HfTi2VS8 (P2)

HfTi2VS8 was built from HfTi2VO8 (P2; itself made from TiO2 by substitution) by replacing O by S.

How was it computed?
We optimised the atoms and lattice with plane-wave PBE in VASP, keeping the symmetry.

Computing times, on virtual CPUs of a shared server
Method | k-points | One run
PBE (VASP) | 5×5×5 | 3.6 min on 8 CPUs
One run is the wall time to compute the 12-atom cell from scratch, at fixed geometry with those k-points, plus any analysis of its bands, orbitals and charges, which differs between methods.

The density of states is a broadened average over interpolated bands, and can be 20% or more from the value at the Fermi level itself. The formation energy's elemental references include the S8 molecule. The spins were started parallel, and another order may lie lower.

Where are the atoms?
The crystal is monoclinic (P2). Its primitive cell in POSCAR format:
HfTi2VS8
1.0
6.8884 0 0.0236
0 6.9912 0
-3.4278 0 5.32
S Ti V Hf
8 2 1 1
Direct
0.22 0.2505 0.9364
0.2307 0.0068 0.4534
0.78 0.2505 0.0636
0.7693 0.0068 0.5466
0.7295 0.7625 0.9423
0.7429 0.502 0.4692
0.2705 0.7625 0.0577
0.2571 0.502 0.5308
0 0.0262 0
0.5 0.7071 0.5
0 0.2002 0.5
0.5 0.5228 0

What does the calculation predict?
Method | Formation energy (eV/atom) | Spin moment per atom (μB) | Volume per atom (Å³) | Density of states within 0.4 eV of E_F (states/eV per atom)
PBE | −1.062 | 0.08 | 21.40 | 0.33

It has no band gap in PBE, and the states at the Fermi level are mainly V d and Ti d.